Relaxed structures: BiSbSe2Te

In BiSbSe2Te, every Bi atom was replaced by Sc or In. Each began in the structure of BiSbSe2Te, and the atoms and the lattice relaxed within its symmetry.

InSbSe2Te (R3m), relaxed in PBE+D3(BJ) (VASP):
{"group": "R3m", "cell": {"a": 4.115, "c": 27.979}, "sites": [["In", "3a", 0, 0, 0.406], ["Sb", "3a", 0, 0, 0.596], ["Se", "3a", 0, 0, 0.2096], ["Se", "3a", 0, 0, 0.7861], ["Te", "3a", 0, 0, 0.0023]]}
